Relaxed structures: Pb3ZnSTe3

In Pb3ZnSTe3, a fraction x of the Te atoms was replaced by Se. Every composition used one cell of 8 atoms with 3 of these sites, and the atoms and the lattice relaxed.

Pb3ZnSTe3 (Amm2), relaxed in PBEsol (VASP):
{"group": "Amm2", "cell": {"a": 4.403, "b": 11.783, "c": 9.525}, "sites": [["Pb", "2a", 0, 0, 0.262], ["Pb", "4e", 0.5, 0.2297, 0.5015], ["S", "2b", 0.5, 0, 0.4389], ["Te", "2b", 0.5, 0, 0.9946], ["Te", "4d", 0, 0.2147, 0.7329], ["Zn", "2a", 0, 0, 0.8358]]}

Pb3ZnSTe3 (Amm2), relaxed in WC (GPAW):
{"group": "Amm2", "cell": {"a": 4.394, "b": 11.77, "c": 9.497}, "sites": [["Pb", "2a", 0, 0, 0.2623], ["Pb", "4e", 0.5, 0.23, 0.5015], ["S", "2b", 0.5, 0, 0.4399], ["Te", "2b", 0.5, 0, 0.9943], ["Te", "4d", 0, 0.2148, 0.7327], ["Zn", "2a", 0, 0, 0.8352]]}

Pb3ZnSTe3 (Amm2), relaxed in GAM (VASP) (doubtful: it relaxed to a cell whose proportions differ from the given one's by over 8%):
{"group": "Amm2", "cell": {"a": 4.549, "b": 12.027, "c": 10.812}, "sites": [["Pb", "2a", 0, 0, 0.2585], ["Pb", "4e", 0.5, 0.2189, 0.5242], ["S", "2b", 0.5, 0, 0.4135], ["Te", "2b", 0.5, 0, 0.9879], ["Te", "4d", 0, 0.2063, 0.7236], ["Zn", "2a", 0, 0, 0.8444]]}

Pb3ZnSTe3 (Amm2), relaxed in HSE12 (VASP):
{"group": "Amm2", "cell": {"a": 4.417, "b": 11.85, "c": 9.828}, "sites": [["Pb", "2a", 0, 0, 0.2608], ["Pb", "4e", 0.5, 0.2274, 0.5081], ["S", "2b", 0.5, 0, 0.4319], ["Te", "2b", 0.5, 0, 0.9935], ["Te", "4d", 0, 0.2129, 0.7299], ["Zn", "2a", 0, 0, 0.8378]]}

Pb3ZnSTe3 (Amm2), relaxed in LDA (SIESTA):
{"group": "Amm2", "cell": {"a": 4.397, "b": 11.794, "c": 9.368}, "sites": [["Pb", "2a", 0, 0, 0.2656], ["Pb", "4e", 0.5, 0.2319, 0.4982], ["S", "2b", 0.5, 0, 0.4475], ["Te", "2b", 0.5, 0, 0.9956], ["Te", "4d", 0, 0.2173, 0.7323], ["Zn", "2a", 0, 0, 0.8302]]}

Pb3ZnSTe2Se (Pm), relaxed in WC (GPAW):
{"group": "Pm", "cell": {"a": 7.375, "b": 4.346, "c": 7.551, "beta": 104.19}, "sites": [["Pb", "1a", 0.2555, 0, 0.273], ["Pb", "1b", 0.2906, 0.5, 0.744], ["Pb", "1b", 0.7281, 0.5, 0.2562], ["S", "1b", 0.4518, 0.5, 0.4503], ["Se", "1a", 0.5213, 0, 0.9448], ["Te", "1a", 0.949, 0, 0.516], ["Te", "1b", 0.9918, 0.5, 0.9831], ["Zn", "1a", 0.8119, 0, 0.8325]]}

Pb3ZnSTe2Se (Pm), relaxed in r2SCAN (GPAW):
{"group": "Pm", "cell": {"a": 7.537, "b": 4.366, "c": 7.752, "beta": 101.99}, "sites": [["Pb", "1a", 0.2425, 0, 0.2765], ["Pb", "1b", 0.3079, 0.5, 0.7512], ["Pb", "1b", 0.7309, 0.5, 0.2671], ["S", "1b", 0.4366, 0.5, 0.4388], ["Se", "1a", 0.528, 0, 0.932], ["Te", "1a", 0.939, 0, 0.5136], ["Te", "1b", 0.9932, 0.5, 0.9821], ["Zn", "1a", 0.8219, 0, 0.8387]]}

Pb3ZnSTe2Se (Pm), relaxed in HSE12 (VASP):
{"group": "Pm", "cell": {"a": 7.544, "b": 4.36, "c": 7.727, "beta": 102.02}, "sites": [["Pb", "1a", 0.2449, 0, 0.2758], ["Pb", "1b", 0.3061, 0.5, 0.7496], ["Pb", "1b", 0.7321, 0.5, 0.2669], ["S", "1b", 0.4369, 0.5, 0.4386], ["Se", "1a", 0.5249, 0, 0.9334], ["Te", "1a", 0.9417, 0, 0.513], ["Te", "1b", 0.9938, 0.5, 0.984], ["Zn", "1a", 0.8196, 0, 0.8387]]}

Pb3ZnSTe2Se (Pm), relaxed in LDA (SIESTA):
{"group": "Pm", "cell": {"a": 7.314, "b": 4.351, "c": 7.501, "beta": 105.77}, "sites": [["Pb", "1a", 0.2663, 0, 0.2768], ["Pb", "1b", 0.2795, 0.5, 0.7404], ["Pb", "1b", 0.7253, 0.5, 0.2481], ["S", "1b", 0.4683, 0.5, 0.4662], ["Se", "1a", 0.5161, 0, 0.95], ["Te", "1a", 0.9526, 0, 0.5129], ["Te", "1b", 0.9906, 0.5, 0.9841], ["Zn", "1a", 0.8012, 0, 0.8215]]}

Pb3ZnSTeSe2 (Amm2), unstable to distortion according to a learned potential, relaxed in r2SCAN (GPAW):
{"group": "Amm2", "cell": {"a": 4.328, "b": 11.672, "c": 9.446}, "sites": [["Pb", "2a", 0, 0, 0.2552], ["Pb", "4e", 0.5, 0.2282, 0.525], ["S", "2b", 0.5, 0, 0.4371], ["Se", "4d", 0, 0.2092, 0.7316], ["Te", "2b", 0.5, 0, 0.9786], ["Zn", "2a", 0, 0, 0.8159]]}

Pb3ZnSTeSe2 (Amm2), unstable to distortion according to a learned potential, relaxed in HSE12 (VASP) (doubtful: it relaxed to a cell whose proportions differ from the given one's by over 8%):
{"group": "Amm2", "cell": {"a": 4.322, "b": 11.64, "c": 9.513}, "sites": [["Pb", "2a", 0, 0, 0.2551], ["Pb", "4e", 0.5, 0.2277, 0.5261], ["S", "2b", 0.5, 0, 0.4342], ["Se", "4d", 0, 0.2098, 0.7308], ["Te", "2b", 0.5, 0, 0.9807], ["Zn", "2a", 0, 0, 0.8162]]}

Pb3ZnSSe3 (Amm2), relaxed in WC (GPAW):
{"group": "Amm2", "cell": {"a": 4.198, "b": 11.404, "c": 8.906}, "sites": [["Pb", "2a", 0, 0, 0.2521], ["Pb", "4e", 0.5, 0.2382, 0.5085], ["S", "2b", 0.5, 0, 0.4507], ["Se", "2b", 0.5, 0, 0.9755], ["Se", "4d", 0, 0.2153, 0.7408], ["Zn", "2a", 0, 0, 0.823]]}

Pb3ZnSSe3 (Amm2), relaxed in GAM (VASP) (doubtful: it relaxed to a cell whose proportions differ from the given one's by over 8%):
{"group": "Amm2", "cell": {"a": 4.34, "b": 11.528, "c": 10.218}, "sites": [["Pb", "2a", 0, 0, 0.2463], ["Pb", "4e", 0.5, 0.2255, 0.5327], ["S", "2b", 0.5, 0, 0.4163], ["Se", "2b", 0.5, 0, 0.9764], ["Se", "4d", 0, 0.2054, 0.7285], ["Zn", "2a", 0, 0, 0.8384]]}

Pb3ZnSSe3 (Amm2), relaxed in r2SCAN (GPAW):
{"group": "Amm2", "cell": {"a": 4.217, "b": 11.447, "c": 9.271}, "sites": [["Pb", "2a", 0, 0, 0.2485], ["Pb", "4e", 0.5, 0.2348, 0.518], ["S", "2b", 0.5, 0, 0.4386], ["Se", "2b", 0.5, 0, 0.9744], ["Se", "4d", 0, 0.2113, 0.737], ["Zn", "2a", 0, 0, 0.8286]]}

Pb3ZnSSe3 (Amm2), relaxed in HSE12 (VASP):
{"group": "Amm2", "cell": {"a": 4.217, "b": 11.448, "c": 9.243}, "sites": [["Pb", "2a", 0, 0, 0.2504], ["Pb", "4e", 0.5, 0.2352, 0.5161], ["S", "2b", 0.5, 0, 0.4394], ["Se", "2b", 0.5, 0, 0.9768], ["Se", "4d", 0, 0.213, 0.7365], ["Zn", "2a", 0, 0, 0.8283]]}

Pb3ZnSSe3 (Amm2), relaxed in LDA (SIESTA):
{"group": "Amm2", "cell": {"a": 4.199, "b": 11.483, "c": 8.678}, "sites": [["Pb", "2a", 0, 0, 0.2606], ["Pb", "4e", 0.5, 0.2415, 0.5013], ["S", "2b", 0.5, 0, 0.4697], ["Se", "2b", 0.5, 0, 0.9746], ["Se", "4d", 0, 0.219, 0.7408], ["Zn", "2a", 0, 0, 0.8108]]}
